Relaxed structures: InAlPAs

One point defect at a time was put into InAlPAs: As-on-P antisite; Al vacancy; As-on-In antisite. The perfect cell has 32 atoms. Its lattice was held, and the atoms relaxed.

A neutral As-on-P antisite in InAlPAs (Pmm2), 32-atom cell, relaxed in PBE (VASP):
{"group": "Fmm2", "cell": {"a": 16.43, "b": 16.548, "c": 11.693}, "sites": [["Al", "8d", 0.1243, 0, 0.6293], ["Al", "8d", 0.129, 0, 0.1261], ["Al", "16e", 0.1252, 0.25, 0.6297], ["As", "4a", 0, 0, 0.2386], ["As", "16e", 0.1255, 0.1256, 0.0106], ["As", "16e", 0.1256, 0.1253, 0.5123], ["In", "8c", 0, 0.1245, 0.8705], ["In", "8c", 0, 0.1279, 0.3733], ["In", "16e", 0.2497, 0.1254, 0.3698], ["P", "4a", 0, 0, 0.739], ["P", "8b", 0.25, 0.25, 0.2388], ["P", "8c", 0, 0.2491, 0.739], ["P", "8d", 0.2485, 0, 0.7393]]}

A neutral Al vacancy in InAlPAs (Pmm2), 32-atom cell, spin-polarized, relaxed in PBE (VASP):
{"group": "Fmm2", "cell": {"a": 16.43, "b": 16.548, "c": 11.693}, "sites": [["Al", "4a", 0, 0, 0.7531], ["Al", "8b", 0.25, 0.25, 0.2543], ["Al", "8c", 0, 0.2483, 0.2514], ["Al", "8d", 0.247, 0, 0.7567], ["As", "8c", 0, 0.1146, 0.152], ["As", "8c", 0, 0.1251, 0.6322], ["As", "16e", 0.2498, 0.1246, 0.6358], ["In", "16e", 0.1203, 0.1246, 0.0005], ["In", "16e", 0.1253, 0.1225, 0.4883], ["P", "8d", 0.1223, 0, 0.8668], ["P", "8d", 0.1269, 0, 0.3556], ["P", "16e", 0.1243, 0.2488, 0.8641]]}

A neutral As-on-In antisite in InAlPAs (Pmm2), 32-atom cell, relaxed in PBE (VASP):
{"group": "Fmm2", "cell": {"a": 16.43, "b": 16.548, "c": 11.693}, "sites": [["Al", "16e", 0.1242, 0.1255, 0.505], ["Al", "16e", 0.1251, 0.1249, 0.004], ["As", "4a", 0, 0, 0.2442], ["As", "8d", 0.1222, 0, 0.3871], ["As", "8d", 0.1263, 0, 0.886], ["As", "16e", 0.1252, 0.2499, 0.3865], ["In", "4a", 0, 0, 0.7462], ["In", "8b", 0.25, 0.25, 0.2448], ["In", "8c", 0, 0.2493, 0.246], ["In", "8d", 0.248, 0, 0.2449], ["P", "8c", 0, 0.1252, 0.6153], ["P", "8c", 0, 0.1255, 0.1128], ["P", "16e", 0.2499, 0.1248, 0.6134]]}
